Relaxed structures: BeHg3Se2Te2

In BeHg3Se2Te2, one Se atom in 8 (next to 4 Hg) was replaced by Br or Sb. All runs used one cell of 32 atoms, in which the atoms and the lattice relaxed.

BeHg3Se2Te2 (Pmm2), relaxed in GAM (VASP):
{"group": "Pmm2", "cell": {"a": 4.4, "b": 4.436, "c": 12.999}, "sites": [["Be", "1a", 0, 0, 0.4847], ["Hg", "1a", 0, 0, 0.0156], ["Hg", "1d", 0.5, 0.5, 0.2713], ["Hg", "1d", 0.5, 0.5, 0.7289], ["Se", "1b", 0, 0.5, 0.1432], ["Se", "1c", 0.5, 0, 0.4013], ["Te", "1b", 0, 0.5, 0.5833], ["Te", "1c", 0.5, 0, 0.8715]]}

Br substituting for Se (next to 4 Hg) in BeHg3Se2Te2 (Pmm2), 1 in 8, relaxed in r2SCAN (VASP):
{"group": "Fmm2", "cell": {"a": 8.711, "b": 17.067, "c": 25.456}, "sites": [["Be", "8b", 0.25, 0.25, 0.4933], ["Be", "8d", 0.2484, 0, 0.4923], ["Br", "4a", 0, 0, 0.3207], ["Hg", "8b", 0.25, 0.25, 0.2596], ["Hg", "8c", 0, 0.1232, 0.1134], ["Hg", "8c", 0, 0.1248, 0.6155], ["Hg", "8c", 0, 0.1283, 0.886], ["Hg", "8c", 0, 0.1384, 0.3929], ["Hg", "8d", 0.2179, 0, 0.7513], ["Se", "4a", 0, 0, 0.8236], ["Se", "8c", 0, 0.2488, 0.3207], ["Se", "16e", 0.2474, 0.1247, 0.9503], ["Te", "4a", 0, 0, 0.0404], ["Te", "4a", 0, 0, 0.5422], ["Te", "8c", 0, 0.2495, 0.5421], ["Te", "16e", 0.2477, 0.1278, 0.1844]]}

Br substituting for Se (next to 4 Hg) in BeHg3Se2Te2 (Pmm2), 1 in 8, relaxed in PBEsol (VASP):
{"group": "Fmm2", "cell": {"a": 8.65, "b": 16.945, "c": 25.137}, "sites": [["Be", "8b", 0.25, 0.25, 0.0071], ["Be", "8d", 0.2485, 0, 0.0076], ["Br", "4a", 0, 0, 0.1792], ["Hg", "8b", 0.25, 0.25, 0.2406], ["Hg", "8c", 0, 0.1238, 0.3866], ["Hg", "8c", 0, 0.125, 0.8845], ["Hg", "8c", 0, 0.1279, 0.6139], ["Hg", "8c", 0, 0.1374, 0.1074], ["Hg", "8d", 0.2228, 0, 0.7476], ["Se", "4a", 0, 0, 0.6765], ["Se", "8c", 0, 0.249, 0.1794], ["Se", "16e", 0.247, 0.1247, 0.5495], ["Te", "4a", 0, 0, 0.4596], ["Te", "4a", 0, 0, 0.9579], ["Te", "8c", 0, 0.2494, 0.9582], ["Te", "16e", 0.2476, 0.1276, 0.3156]]}

Br substituting for Se (next to 4 Hg) in BeHg3Se2Te2 (Pmm2), 1 in 8, relaxed in GAM (VASP):
{"group": "Fmm2", "cell": {"a": 8.927, "b": 17.636, "c": 26.306}, "sites": [["Be", "8b", 0.25, 0.25, 0.0063], ["Be", "8d", 0.2481, 0, 0.0072], ["Br", "4a", 0, 0, 0.1792], ["Hg", "8b", 0.25, 0.25, 0.2401], ["Hg", "8c", 0, 0.1232, 0.3869], ["Hg", "8c", 0, 0.1252, 0.8854], ["Hg", "8c", 0, 0.1257, 0.6146], ["Hg", "8c", 0, 0.1373, 0.107], ["Hg", "8d", 0.2226, 0, 0.7502], ["Se", "4a", 0, 0, 0.6785], ["Se", "8c", 0, 0.2488, 0.178], ["Se", "16e", 0.2476, 0.1244, 0.5484], ["Te", "4a", 0, 0, 0.4598], ["Te", "4a", 0, 0, 0.9582], ["Te", "8c", 0, 0.2499, 0.9585], ["Te", "16e", 0.2482, 0.1285, 0.3155]]}

Sb substituting for Se (next to 4 Hg) in BeHg3Se2Te2 (Pmm2), 1 in 8, relaxed in r2SCAN (VASP):
{"group": "Fmm2", "cell": {"a": 8.58, "b": 17.039, "c": 25.57}, "sites": [["Be", "8b", 0.25, 0.25, 0.0078], ["Be", "8d", 0.2486, 0, 0.5076], ["Hg", "8b", 0.25, 0.25, 0.2392], ["Hg", "8c", 0, 0.1215, 0.1141], ["Hg", "8c", 0, 0.1221, 0.6136], ["Hg", "8c", 0, 0.1251, 0.3838], ["Hg", "8c", 0, 0.1266, 0.8878], ["Hg", "8d", 0.2484, 0, 0.7454], ["Sb", "4a", 0, 0, 0.181], ["Se", "4a", 0, 0, 0.6802], ["Se", "8c", 0, 0.2471, 0.6772], ["Se", "16e", 0.249, 0.1257, 0.5492], ["Te", "4a", 0, 0, 0.456], ["Te", "4a", 0, 0, 0.9577], ["Te", "8c", 0, 0.2484, 0.4578], ["Te", "16e", 0.245, 0.1275, 0.8149]]}

Sb substituting for Se (next to 4 Hg) in BeHg3Se2Te2 (Pmm2), 1 in 8, relaxed in PBEsol (VASP):
{"group": "Fmm2", "cell": {"a": 8.521, "b": 16.894, "c": 25.336}, "sites": [["Be", "8b", 0.25, 0.25, 0.0079], ["Be", "8d", 0.2485, 0, 0.5078], ["Hg", "8b", 0.25, 0.25, 0.2392], ["Hg", "8c", 0, 0.1221, 0.6137], ["Hg", "8c", 0, 0.1227, 0.1135], ["Hg", "8c", 0, 0.1252, 0.3838], ["Hg", "8c", 0, 0.1265, 0.8878], ["Hg", "8d", 0.2478, 0, 0.7454], ["Sb", "4a", 0, 0, 0.1806], ["Se", "4a", 0, 0, 0.6804], ["Se", "8c", 0, 0.2475, 0.6772], ["Se", "16e", 0.2488, 0.1256, 0.5491], ["Te", "4a", 0, 0, 0.4561], ["Te", "4a", 0, 0, 0.958], ["Te", "8c", 0, 0.2484, 0.458], ["Te", "16e", 0.245, 0.1276, 0.815]]}

Sb substituting for Se (next to 4 Hg) in BeHg3Se2Te2 (Pmm2), 1 in 8, relaxed in GAM (VASP):
{"group": "Fmm2", "cell": {"a": 8.83, "b": 17.557, "c": 26.458}, "sites": [["Be", "8b", 0.25, 0.25, 0.4927], ["Be", "8d", 0.2482, 0, 0.993], ["Hg", "8b", 0.25, 0.25, 0.2599], ["Hg", "8c", 0, 0.122, 0.3865], ["Hg", "8c", 0, 0.1236, 0.8864], ["Hg", "8c", 0, 0.1253, 0.1153], ["Hg", "8c", 0, 0.1264, 0.6118], ["Hg", "8d", 0.2492, 0, 0.7546], ["Sb", "4a", 0, 0, 0.32], ["Se", "4a", 0, 0, 0.8206], ["Se", "8c", 0, 0.2473, 0.8221], ["Se", "16e", 0.2484, 0.1258, 0.9521], ["Te", "4a", 0, 0, 0.0431], ["Te", "4a", 0, 0, 0.5415], ["Te", "8c", 0, 0.249, 0.0416], ["Te", "16e", 0.2457, 0.127, 0.6846]]}
